NbTi2Mo5 (I4/mmm)

This crystal was derived from NbW2Mo5 (I4/mmm) by replacing W by Ti.

Structure relaxed by r2SCAN in our DFT code. Also run on that structure: the hybrid HSE06 (our DFT code). Relaxed separately: PBEsol (our DFT code).

Computing times, on virtual CPUs of a shared Intel Xeon server
Method | k-points | One run
r2SCAN (our DFT code) | 8×8×8 | 84 s on 1 CPU
PBEsol (our DFT code) | 8×8×8 | 51 s on 1 CPU
MS-PBEl (VASP) | 8×8×8 | not given
r2SCAN+SOC (our DFT code) | 8×8×8 | 2.1 min on 2 CPUs
HSE06 (our DFT code) | 7×7×7 | 89 s on 6 CPUs
HISS (our DFT code) | 7×7×7 | 1.9 min on 6 CPUs
One run is the wall time to compute the 8-atom cell from scratch, at fixed geometry with those k-points, plus any analysis of its bands, orbitals and charges, which differs between methods.

The resistivity is only the part that phonons cause in a perfect, ordered crystal, by the Boltzmann equation with harmonic phonons and no thermal expansion. In tests, half of 74 compounds measured 1.1 to 2 times r2SCAN's value, or 1.2 to 2.1 times PBEsol's, in part from their defects. A quarter measured more, carbides often several times as much, and a few about a third less than was computed. The mean over directions is the inverse of the mean conductivity, and is near a polycrystal's value. HSE06 tends to make a metal's bands too wide and its moments too large, so a GGA is often nearer to measurement. The density of states is a broadened average over interpolated bands, and can be 20% or more from the value at the Fermi level itself.

{"space_group": "I4/mmm (No. 139)", "abc_angstrom": [6.332, 6.332, 6.328], "angles": [90, 90, 90], "sites": [["Nb", "2a", 0, 0, 0], ["Mo", "2b", 0, 0, 0.5], ["Mo", "8f", 0.25, 0.25, 0.25], ["Ti", "4c", 0, 0.5, 0]]}

Property | r2SCAN | HSE06 | PBEsol
Formation energy (eV/atom) | −0.090 | n/a | −0.107
Volume per atom (Å³) | 15.85 | n/a | 15.49
Resistivity from phonons at 300 K (mean over directions), in μΩ cm | 11.51 | n/a | 8.99
Bulk modulus (GPa) | n/a | n/a | 223
Density of states at E_F (states/eV per atom) | 1.05 | 0.96 | 1.01
Shear modulus (GPa) | n/a | n/a | 60

It has no band gap in r2SCAN, and the states at the Fermi level are mainly Mo d and Ti d. It has none in HSE06 or HISS either.

At 0 K, r2SCAN finds no imaginary vibration in a supercell of 64 atoms.